Magnetic moments of LiGdSn (P63mc)

The starting structure is Materials Project mp-1191877.

Method
VASP relaxed the atoms and the lattice in PBE+U, with PBE PAW potentials (Li_sv, Sn_d, Gd), a 520 eV cutoff, Gaussian smearing of 0.1 eV, U = 6 eV on Gd f and 3×3×4 k-points along the computed cell's own vectors. The spins are collinear and spin–orbit coupling is left out, so no moment has an orbital part. An atom's moment is the part within a sphere round it, so the atoms' moments needn't add up to the cell's. In a test, a search of spin orders like the one below ended with antiparallel spins for three in four known antiferromagnets, and with parallel ones for seven in eight ferromagnets.

Computing times, on virtual CPUs of a shared Intel Xeon server
Method | k-points | Work | Runs | Total CPU time
PBE+U (VASP) | 3×3×4 | 1 cell of 24 atoms, relaxed | 7 | 22 h
A total includes any relaxation, mostly from another method's geometry, and further runs for band edges, spin states, other properties or references, whose cells and meshes can differ.

The PBE+U formation energy is against the pure elements, each relaxed by the same method, and has no fitted corrections. In a test on known compounds, such values lay typically 0.05 eV per atom from measured enthalpies, and over 0.18 in one case of ten. It doesn't show whether the crystal is stable against other compounds.

Structure
The crystal is hexagonal, P63mc (No. 186), with a = 9.452 Å, c = 7.427 Å. These and the sites are of the conventional cell, and the computed one has 24 atoms.

Element | Site | Position | Spin moment in PBE+U (μB)
Li | 6c | 0.3334, 0.1667, 0.2155 | 0.00
Li | 2b | 1/3, 2/3, 0.3208 | 0.00
Sn | 6c | 0.1668, 0.3336, 0.2695 | −0.03
Sn | 2b | 2/3, 1/3, 0.2351 | −0.08
Gd | 6c | 0.0222, 0.5111, 0.0057 | 6.95
Gd | 2a | 0, 0, 0.0008 | −7.00

Results
Net spin moment of the 24-atom cell: PBE+U gives 28.37 μB
Formation energy: PBE+U gives −0.647 eV/atom
Volume: PBE+U gives 23.94 Å³ per atom

In PBE+U the state given has antiparallel spins that don't cancel, and no gap or one of under 0.1 eV. Its spins started with sizes of 7 μB on Gd. The crystal was first relaxed from a start with parallel spins, and two other patterns of signs were then tried at that geometry. The lower lay 5 meV per atom of Gd below the first state, so it was relaxed in its turn and is the one given. The first had parallel spins, with a net moment of 57.33 μB for this cell. So small a difference leaves the true order open. The relaxation kept the symmetry of the atoms and their starting spins. Any distortions of under 0.02 Å were then averaged out.